Relaxed structures: LiMoPO

Biaxial strain was applied to LiMoPO in the (100) plane. Positive strain is tensile. Indices refer to the conventional cell of the ordered crystal (Pmma). The atoms and the rest of the lattice relaxed, so that the only stress is the imposed one.

LiMoPO (Pmma), -2.4% biaxial strain in the (100) plane, relaxed in r2SCAN (VASP):
{"group": "Pmma", "cell": {"a": 5.926, "b": 3.031, "c": 6.133}, "sites": [["Li", "2e", 0.25, 0, 0.6142], ["Mo", "2b", 0, 0.5, 0], ["O", "2f", 0.25, 0.5, 0.7792], ["P", "2e", 0.25, 0, 0.2144]]}

LiMoPO (Pmma), -2.4% biaxial strain in the (100) plane, relaxed in PBEsol (VASP):
{"group": "Pmma", "cell": {"a": 5.888, "b": 2.996, "c": 6.145}, "sites": [["Li", "2e", 0.25, 0, 0.6125], ["Mo", "2b", 0, 0.5, 0], ["O", "2f", 0.25, 0.5, 0.7803], ["P", "2e", 0.25, 0, 0.2152]]}

LiMoPO (Pmma), -2.4% biaxial strain in the (100) plane, relaxed in OFR2 (VASP):
{"group": "Pmma", "cell": {"a": 5.89, "b": 3.011, "c": 6.143}, "sites": [["Li", "2e", 0.25, 0, 0.6107], ["Mo", "2b", 0, 0.5, 0], ["O", "2f", 0.25, 0.5, 0.7793], ["P", "2e", 0.25, 0, 0.2159]]}

LiMoPO (Pmma), -1.2% biaxial strain in the (100) plane, relaxed in r2SCAN (VASP):
{"group": "Pmma", "cell": {"a": 5.889, "b": 3.068, "c": 6.208}, "sites": [["Li", "2e", 0.25, 0, 0.6159], ["Mo", "2b", 0, 0.5, 0], ["O", "2f", 0.25, 0.5, 0.7797], ["P", "2e", 0.25, 0, 0.2123]]}

LiMoPO (Pmma), -1.2% biaxial strain in the (100) plane, relaxed in PBEsol (VASP):
{"group": "Pmma", "cell": {"a": 5.85, "b": 3.033, "c": 6.221}, "sites": [["Li", "2e", 0.25, 0, 0.6141], ["Mo", "2b", 0, 0.5, 0], ["O", "2f", 0.25, 0.5, 0.7808], ["P", "2e", 0.25, 0, 0.2133]]}

LiMoPO (Pmma), -1.2% biaxial strain in the (100) plane, relaxed in OFR2 (VASP):
{"group": "Pmma", "cell": {"a": 5.849, "b": 3.049, "c": 6.219}, "sites": [["Li", "2e", 0.25, 0, 0.6106], ["Mo", "2b", 0, 0.5, 0], ["O", "2f", 0.25, 0.5, 0.7793], ["P", "2e", 0.25, 0, 0.2138]]}

LiMoPO (Pmma), +1.2% biaxial strain in the (100) plane, relaxed in r2SCAN (VASP):
{"group": "Pmma", "cell": {"a": 5.82, "b": 3.143, "c": 6.359}, "sites": [["Li", "2e", 0.25, 0, 0.6205], ["Mo", "2b", 0, 0.5, 0], ["O", "2f", 0.25, 0.5, 0.7811], ["P", "2e", 0.25, 0, 0.2077]]}

LiMoPO (Pmma), +1.2% biaxial strain in the (100) plane, relaxed in PBEsol (VASP):
{"group": "Pmma", "cell": {"a": 5.784, "b": 3.107, "c": 6.372}, "sites": [["Li", "2e", 0.25, 0, 0.6193], ["Mo", "2b", 0, 0.5, 0], ["O", "2f", 0.25, 0.5, 0.7823], ["P", "2e", 0.25, 0, 0.2086]]}

LiMoPO (Pmma), +1.2% biaxial strain in the (100) plane, relaxed in OFR2 (VASP):
{"group": "Pmma", "cell": {"a": 5.786, "b": 3.123, "c": 6.37}, "sites": [["Li", "2e", 0.25, 0, 0.6194], ["Mo", "2b", 0, 0.5, 0], ["O", "2f", 0.25, 0.5, 0.7814], ["P", "2e", 0.25, 0, 0.2099]]}

LiMoPO (Pmma), +2.4% biaxial strain in the (100) plane, relaxed in r2SCAN (VASP):
{"group": "Pmma", "cell": {"a": 5.788, "b": 3.18, "c": 6.435}, "sites": [["Li", "2e", 0.25, 0, 0.6235], ["Mo", "2b", 0, 0.5, 0], ["O", "2f", 0.25, 0.5, 0.782], ["P", "2e", 0.25, 0, 0.2052]]}

LiMoPO (Pmma), +2.4% biaxial strain in the (100) plane, relaxed in PBEsol (VASP):
{"group": "Pmma", "cell": {"a": 5.757, "b": 3.144, "c": 6.448}, "sites": [["Li", "2e", 0.25, 0, 0.623], ["Mo", "2b", 0, 0.5, 0], ["O", "2f", 0.25, 0.5, 0.7833], ["P", "2e", 0.25, 0, 0.2058]]}

LiMoPO (Pmma), +2.4% biaxial strain in the (100) plane, relaxed in OFR2 (VASP):
{"group": "Pmma", "cell": {"a": 5.753, "b": 3.16, "c": 6.445}, "sites": [["Li", "2e", 0.25, 0, 0.6205], ["Mo", "2b", 0, 0.5, 0], ["O", "2f", 0.25, 0.5, 0.7823], ["P", "2e", 0.25, 0, 0.2074]]}

LiMoPO (Pmma), +2.4% biaxial strain in the (100) plane, other dimensions held, relaxed in r2SCAN (VASP):
{"group": "Pmma", "cell": {"a": 5.852, "b": 3.18, "c": 6.435}, "sites": [["Li", "2e", 0.25, 0, 0.6255], ["Mo", "2b", 0, 0.5, 0], ["O", "2f", 0.25, 0.5, 0.7841], ["P", "2e", 0.25, 0, 0.204]]}

LiMoPO (Pmma), +2.4% biaxial strain in the (100) plane, other dimensions held, relaxed in PBEsol (VASP):
{"group": "Pmma", "cell": {"a": 5.816, "b": 3.144, "c": 6.448}, "sites": [["Li", "2e", 0.25, 0, 0.6241], ["Mo", "2b", 0, 0.5, 0], ["O", "2f", 0.25, 0.5, 0.7851], ["P", "2e", 0.25, 0, 0.2044]]}

LiMoPO (Pmma), +2.4% biaxial strain in the (100) plane, other dimensions held, relaxed in OFR2 (VASP):
{"group": "Pmma", "cell": {"a": 5.823, "b": 3.16, "c": 6.445}, "sites": [["Li", "2e", 0.25, 0, 0.6257], ["Mo", "2b", 0, 0.5, 0], ["O", "2f", 0.25, 0.5, 0.7848], ["P", "2e", 0.25, 0, 0.2059]]}
